Relaxed structures: HfSSe

In HfSSe, every Hf atom was replaced by Ti or Zr. Each began in the structure of HfSSe, and the atoms and the lattice relaxed within its symmetry.

TiSSe (P3m1), held on the lattice of HfSSe, relaxed in PBE+D3(BJ):
{"group": "P3m1", "cell": {"a": 3.662, "c": 5.933}, "sites": [["S", "1a", 0, 0, 0.2267], ["Se", "1b", "1/3", "2/3", 0.7558], ["Ti", "1c", "2/3", "1/3", 0.0175]]}
